Relaxed structures: La2GaSb4

One point defect at a time was put into La2GaSb4: La vacancy; Ga-on-La antisite; B interstitial. The perfect cell has 28 atoms. Its lattice was held, and the atoms relaxed.

La2GaSb4 (P-4m2), relaxed in r2SCAN (VASP):
{"group": "P-4m2", "cell": {"a": 4.421, "c": 10.584}, "sites": [["Ga", "1a", 0, 0, 0], ["La", "2g", 0, 0.5, 0.2622], ["Sb", "1c", 0.5, 0.5, 0.5], ["Sb", "1d", 0, 0, 0.5], ["Sb", "2g", 0, 0.5, 0.8484]]}

La2GaSb4 (P-4m2), relaxed in PBEsol (VASP):
{"group": "P-4m2", "cell": {"a": 4.405, "c": 10.148}, "sites": [["Ga", "1a", 0, 0, 0], ["La", "2g", 0, 0.5, 0.2555], ["Sb", "1c", 0.5, 0.5, 0.5], ["Sb", "1d", 0, 0, 0.5], ["Sb", "2g", 0, 0.5, 0.8428]]}

A neutral La vacancy in La2GaSb4 (P-4m2), 28-atom cell, relaxed in r2SCAN (VASP):
27
Lattice="0 8.8415 0 -8.8415 0 0 4.4208 4.4208 10.5842" pbc="T T T"
Ga 0 0.106 0.097
Ga 0 4.315 0.097
Sb -6.603 4.365 1.605
Sb -2.239 4.365 1.605
Sb -6.603 8.898 1.605
Sb -2.239 8.898 1.605
La -4.421 2.21 2.742
La -4.421 6.631 2.709
La 0 6.631 2.684
Sb 0 4.385 5.229
Sb 0 8.877 5.229
Sb -6.642 2.21 5.265
Sb -2.2 2.21 5.265
Sb -4.421 4.418 5.315
Sb -2.198 6.631 5.299
Sb 2.198 6.631 5.299
Sb -4.421 8.844 5.315
La -2.203 4.409 7.864
La 2.203 4.409 7.864
La -2.203 8.853 7.864
La 2.203 8.853 7.864
Sb 0 11.052 8.849
Sb -4.421 6.631 8.96
Sb 0 6.631 8.982
Sb -4.421 11.052 9.104
Ga 0 8.921 10.58
Ga 0 13.183 10.58

A neutral La vacancy in La2GaSb4 (P-4m2), 28-atom cell, relaxed in PBEsol (VASP):
27
Lattice="0 8.8094 0 -8.8094 0 0 4.4047 4.4047 10.1477" pbc="T T T"
Ga -4.405 4.458 0.02
Ga -4.405 8.756 0.02
Ga 0 0.14 0.086
Ga 0 4.265 0.086
Sb -6.61 4.318 1.625
Sb -2.2 4.318 1.625
Sb -6.61 8.896 1.625
Sb -2.2 8.896 1.625
La -4.405 6.607 2.524
La 0 6.607 2.501
La -4.405 2.202 2.569
Sb -6.612 2.202 5.034
Sb -2.198 2.202 5.034
Sb 0 4.363 4.986
Sb 0 8.851 4.986
Sb -4.405 4.411 5.084
Sb -2.188 6.607 5.067
Sb 2.188 6.607 5.067
Sb -4.405 8.804 5.084
La -2.195 4.39 7.586
La 2.195 4.39 7.586
La -2.195 8.825 7.586
La 2.195 8.825 7.586
Sb -4.405 6.607 8.473
Sb 0 11.012 8.462
Sb 0 6.607 8.554
Sb -4.405 11.012 8.7

A neutral Ga-on-La antisite in La2GaSb4 (P-4m2), 28-atom cell, relaxed in r2SCAN (VASP):
28
Lattice="0 8.8415 0 -8.8415 0 0 4.4208 4.4208 10.5842" pbc="T T T"
Ga 0 0.073 0.056
Ga 0 4.348 0.056
Sb -6.613 4.381 1.587
Sb -2.228 4.381 1.587
Sb -6.613 8.882 1.587
Sb -2.228 8.882 1.587
La -4.421 2.21 2.728
La -4.421 6.631 2.736
La 0 6.631 2.701
Ga 0 2.21 3.001
Sb -6.604 2.21 5.275
Sb -2.238 2.21 5.275
Sb -4.421 4.399 5.298
Sb 0 4.436 5.258
Sb -2.187 6.631 5.291
Sb 2.187 6.631 5.291
Sb 0 8.827 5.258
Sb -4.421 8.863 5.298
La -2.209 4.418 7.837
La 2.209 4.418 7.837
La -2.209 8.844 7.837
La 2.209 8.844 7.837
Sb 0 11.052 8.845
Sb -4.421 6.631 8.959
Sb 0 6.631 8.981
Sb -4.421 11.052 9.042
Ga 0 8.919 10.568
Ga 0 13.184 10.568

A neutral Ga-on-La antisite in La2GaSb4 (P-4m2), 28-atom cell, relaxed in PBEsol (VASP):
28
Lattice="0 8.8094 0 -8.8094 0 0 4.4047 4.4047 10.1477" pbc="T T T"
Ga -4.405 4.455 0.005
Ga -4.405 8.759 0.005
Ga 0 0.098 0.053
Ga 0 4.307 0.053
Sb -6.612 4.344 1.606
Sb -2.197 4.344 1.606
Sb -6.612 8.871 1.606
Sb -2.197 8.871 1.606
La 0 6.607 2.521
La -4.405 2.202 2.56
La -4.405 6.607 2.558
Ga 0 2.202 2.737
Sb -6.582 2.202 5.047
Sb -2.228 2.202 5.047
Sb 0 4.41 5.023
Sb 0 8.805 5.023
Sb -4.405 4.389 5.076
Sb -2.18 6.607 5.069
Sb 2.18 6.607 5.069
Sb -4.405 8.825 5.076
La -2.199 4.397 7.573
La 2.199 4.397 7.573
La -2.199 8.818 7.573
La 2.199 8.818 7.573
Sb -4.405 6.607 8.495
Sb 0 6.607 8.55
Sb 0 11.012 8.464
Sb -4.405 11.012 8.627

A neutral B interstitial in La2GaSb4 (P-4m2), 28-atom cell, relaxed in r2SCAN (VASP):
{"group": "Imm2", "cell": {"a": 8.842, "b": 8.842, "c": 21.168}, "sites": [["B", "2a", 0, 0, 0.6093], ["Ga", "8e", 0.2443, 0.2441, 0.7413], ["La", "4c", 0.2062, 0.5, 0.1108], ["La", "4c", 0.2485, 0, 0.1094], ["La", "4d", 0, 0.2487, 0.8719], ["La", "4d", 0, 0.2487, 0.3748], ["Sb", "2a", 0, 0, 0.5002], ["Sb", "2a", 0, 0, 0.9915], ["Sb", "2b", 0, 0.5, 0.4918], ["Sb", "2b", 0, 0.5, 0.9847], ["Sb", "4c", 0.2432, 0.5, 0.8142], ["Sb", "4c", 0.248, 0.5, 0.3194], ["Sb", "4d", 0, 0.2311, 0.6581], ["Sb", "4d", 0, 0.2354, 0.1725], ["Sb", "8e", 0.2485, 0.249, 0.9919]]}

A neutral B interstitial in La2GaSb4 (P-4m2), 28-atom cell, relaxed in PBEsol (VASP):
{"group": "Imm2", "cell": {"a": 8.809, "b": 8.809, "c": 20.295}, "sites": [["B", "2a", 0, 0, 0.6086], ["Ga", "8e", 0.2431, 0.2434, 0.7416], ["La", "4c", 0.2065, 0.5, 0.1143], ["La", "4c", 0.2492, 0.5, 0.6133], ["La", "4d", 0, 0.2478, 0.3705], ["La", "4d", 0, 0.2482, 0.8689], ["Sb", "2a", 0, 0, 0.4967], ["Sb", "2a", 0, 0, 0.9923], ["Sb", "2b", 0, 0.5, 0.4911], ["Sb", "2b", 0, 0.5, 0.9846], ["Sb", "4c", 0.243, 0.5, 0.8164], ["Sb", "4c", 0.2481, 0.5, 0.3228], ["Sb", "4d", 0, 0.2327, 0.6555], ["Sb", "4d", 0, 0.2327, 0.1712], ["Sb", "8e", 0.2484, 0.2487, 0.9917]]}
